Computed properties of BaRu2SbP (I4mm)

BaRu2SbP was built from BaRu2AsP (I4mm) by replacing As by Sb.

How was it computed?
Our DFT code relaxed the cell in r2SCAN, with our DFT code's soft PAW datasets, plane waves to 500 eV, Gaussian smearing of 0.1 eV. A copy was also relaxed with the hybrid HSE06 (our DFT code) and PBEsol (our DFT code).

Computing times, on virtual CPUs of a shared AMD EPYC server
Method | k-points | One run
r2SCAN (our DFT code) | 9×9×9 | 66 s on 1 CPU
PBEsol (our DFT code) | 9×9×9 | 38 s on 1 CPU
rSCAN (VASP) | 9×9×9 | not given
r2SCAN-L (VASP) | 9×9×9 | not given
HSE06 (our DFT code) | 7×7×7 | 65 s on 4 CPUs
One run is the wall time to compute the 5-atom cell from scratch, at fixed geometry with those k-points, plus any analysis of its bands, orbitals and charges, which differs between methods.

The formation energy's elemental references include orthorhombic P. HSE06 tends to make a metal's bands too wide and its moments too large, so a GGA is often nearer to measurement. The density of states is a broadened average over interpolated bands, and can be 20% or more from the value at the Fermi level itself.

What does the calculation predict?
Formation energy (eV/atom): r2SCAN gives −0.799, HSE06 gives −0.840, PBEsol gives −0.697
Volume per atom (Å³): r2SCAN gives 22.46, HSE06 gives 22.06, PBEsol gives 21.57
Bulk modulus (GPa): r2SCAN gives 78, HSE06 gives 78, PBEsol gives 79
Density of states at E_F (states/eV per atom): r2SCAN gives 0.40, HSE06 gives 0.30, PBEsol gives 0.40
Shear modulus (GPa): r2SCAN gives 39, HSE06 gives 44, PBEsol gives 42
Debye temperature from elasticity (K): r2SCAN gives 274, HSE06 gives 286, PBEsol gives 279

It has no band gap in r2SCAN, and the states at the Fermi level are mainly Ru d. It has none in HSE06 either.

What is known of its stability?
At 0 K, PBEsol finds no imaginary vibration at the zone centre.

Where are the atoms?
The crystal is tetragonal (I4mm). Its primitive cell in fractional coordinates:
a, b, c = 4.171, 4.171, 7.099 Å; α, β, γ = 107.08°, 72.92°, 90°
P 0.6581 0.3419 0.6838
Sb 0.353 0.647 0.294
Ru 0.7345 0.7655 0.5311
Ru 0.2345 0.2655 0.5311
Ba 0.0112 0.9888 0.9777